Relaxed structures from a DFT study of P on O's site in HfSiO4 (I41/amd)

They can include metastable forms and reference structures, such as a clean host or a free molecule. Learned potentials proposed many of the starting structures, and made any amorphous part.

A periodic cell (Hf16O63PSi16, net moment 1 μB), relaxed in DD-RSH-CAM:
96
Lattice="6.5812 -6.5812 5.9708 6.5812 6.5812 5.9708 -6.5812 -6.5812 5.9708" pbc="T T T"
O -1.231 -1.833 2.677
O 1.225 -1.82 2.669
Si -0.001 -1.676 3.704
Hf 3.292 1.658 3.747
O 3.32 -2.85 4.147
O 3.274 -0.437 4.133
O -0.002 -0.415 4.724
O 0.004 -2.842 4.838
Si 3.294 -1.64 5.213
Hf -0.002 -4.921 5.254
O -4.506 -4.898 5.609
O 4.498 -4.885 5.603
O 4.509 1.629 5.641
O -2.098 -4.942 5.658
O 2.093 -4.943 5.659
O 2.1 1.622 5.678
O 2.088 -1.64 6.281
O 4.498 -1.622 6.29
Hf 6.587 4.62 6.616
Si -3.323 -4.929 6.712
Si 3.319 -4.927 6.71
Hf 0 -1.655 6.682
Hf 6.582 -1.609 6.693
Si 3.311 1.629 6.731
O -0.001 -6.136 7.132
O -0.001 -3.734 7.139
O 6.581 2.699 7.12
P 6.543 -6.23 7.217
O 6.591 -3.551 7.192
O 6.581 0.381 7.156
O -3.377 -6.134 7.791
O 3.38 -6.134 7.789
O -3.304 -3.727 7.788
O 3.302 -3.727 7.789
O 3.322 0.429 7.805
O 3.304 2.836 7.799
Hf -3.313 -8.239 8.205
Hf 3.315 -8.242 8.205
Si 0 -4.939 8.206
Hf 3.295 -1.647 8.206
Si 6.58 1.554 8.25
Si 6.58 -4.566 8.416
O -1.21 -8.22 8.608
O 1.211 -8.22 8.607
O -1.208 -1.681 8.577
O 1.209 -1.681 8.576
O 5.368 -1.615 8.666
O 7.797 -1.61 8.666
O -1.21 -4.963 9.271
O 1.211 -4.964 9.27
O 5.375 1.619 9.307
O 7.785 1.619 9.307
O 5.355 -4.631 9.441
O 7.808 -4.648 9.435
Si 0.001 -1.675 9.64
Si 0 -8.227 9.667
Hf 3.29 -4.923 9.718
Si 6.583 -1.599 9.726
Hf 3.294 1.644 9.708
Hf 9.866 1.645 9.707
O 3.255 -9.434 10.121
O 3.31 -7.019 10.103
O 3.261 -2.849 10.116
O 9.899 -2.848 10.115
O 3.263 -0.438 10.127
O 9.904 -0.437 10.129
O 0 -7.023 10.744
O 0.003 -2.93 10.689
O 0.003 -0.48 10.685
O 0 -9.41 10.751
O 6.586 -2.778 10.839
O 6.58 -0.396 10.795
Hf -0.002 -11.478 11.069
Si 3.288 -8.221 11.184
Hf 0 -5.012 11.159
Si 9.885 -1.65 11.191
Si 3.281 -1.649 11.19
Hf 6.581 -4.901 11.251
O 2.072 -4.953 11.611
O 4.481 -4.96 11.65
O 2.084 -8.199 12.261
O 4.494 -8.223 12.251
O 2.071 -1.715 12.254
O 11.095 -1.724 12.254
O 4.479 -1.628 12.271
O 8.687 -1.626 12.272
Si 3.27 -4.952 12.702
Hf 6.583 -1.622 12.68
O 6.581 -6.155 13.078
O 6.582 -3.73 13.101
O 3.259 -6.151 13.777
O 3.274 -3.744 13.769
Si 6.581 -4.953 14.148
Hf 3.287 -8.228 14.177
O 5.367 -4.948 15.203
O 7.796 -4.949 15.202

A periodic cell (Hf16O63PSi16, charge -1), relaxed in DD-RSH-CAM:
96
Lattice="6.5812 -6.5812 5.9708 6.5812 6.5812 5.9708 -6.5812 -6.5812 5.9708" pbc="T T T"
P 0.404 0.341 1.242
O 1.262 -1.906 2.729
O -1.211 -1.784 2.651
Si 0.01 -1.678 3.7
Hf 3.28 1.657 3.734
O 3.256 -0.435 4.126
O 3.351 -2.854 4.156
O 0.014 -0.424 4.734
O -0.033 -2.843 4.839
Hf 0.011 -4.921 5.243
Si 3.293 -1.637 5.207
O -4.417 -4.788 5.534
O 4.501 -4.911 5.598
O 4.507 1.626 5.633
O -2.057 -4.94 5.656
O 2.101 -4.938 5.656
O 2.101 1.616 5.683
O 2.086 -1.65 6.275
O 4.492 -1.597 6.289
Hf 6.532 4.7 6.612
Si -3.3 -4.929 6.698
Si 3.332 -4.934 6.707
Hf -0.002 -1.651 6.673
Hf 6.576 -1.619 6.698
Si 3.315 1.628 6.727
O 0.013 -6.138 7.139
O 0.011 -3.733 7.138
O 6.595 0.396 7.147
O 6.583 2.733 7.109
O 6.502 -3.548 7.212
O -3.246 -6.136 7.779
O 3.345 -6.136 7.789
O -3.31 -3.731 7.786
O 3.318 -3.727 7.776
O 3.321 0.429 7.803
O 3.312 2.841 7.789
Hf -3.325 -8.248 8.191
Hf 3.316 -8.23 8.2
Si 0.004 -4.936 8.209
Hf 3.297 -1.646 8.203
Si 6.596 1.583 8.231
Si 6.591 -4.655 8.372
O -1.208 -8.233 8.611
O 1.212 -8.228 8.616
O -1.214 -1.685 8.564
O 1.207 -1.681 8.576
O 5.359 -1.579 8.664
O 7.789 -1.618 8.661
O 1.217 -4.952 9.272
O -1.203 -4.947 9.276
O 5.391 1.627 9.293
O 7.799 1.628 9.297
O 5.363 -4.721 9.417
O 7.79 -4.583 9.472
Si -0.009 -1.68 9.633
Si -0.001 -8.236 9.677
Hf 3.306 -4.926 9.708
Si 6.573 -1.6 9.722
Hf 9.886 1.648 9.707
Hf 3.31 1.656 9.702
O 3.299 -9.408 10.088
O 3.303 -7.009 10.108
O 3.296 -2.852 10.088
O 9.898 -2.849 10.11
O 3.248 -0.442 10.14
O 9.882 -0.442 10.117
O -0.001 -7.018 10.739
O -0.017 -2.922 10.682
O -0.027 -0.485 10.676
O 0.001 -9.415 10.766
O 6.541 -2.771 10.84
O 6.592 -0.394 10.79
Hf 0.019 -11.513 11.13
Si 3.289 -8.219 11.177
Hf 0.005 -4.987 11.165
Hf 6.585 -4.892 11.234
Si 3.285 -1.671 11.187
Si 9.856 -1.65 11.182
O 4.486 -4.953 11.645
O 2.082 -4.946 11.608
O 4.488 -8.219 12.25
O 2.094 -1.825 12.247
O 2.083 -8.216 12.252
O 11.056 -1.709 12.251
O 4.488 -1.629 12.263
O 8.66 -1.636 12.262
Si 3.277 -4.952 12.698
Hf 6.57 -1.625 12.688
O 6.585 -6.156 13.08
O 6.587 -3.735 13.105
O 3.259 -6.161 13.761
O 3.306 -3.757 13.779
Hf 3.279 -8.231 14.17
Si 6.585 -4.958 14.159
O 5.366 -4.967 15.203
O 7.801 -4.955 15.21
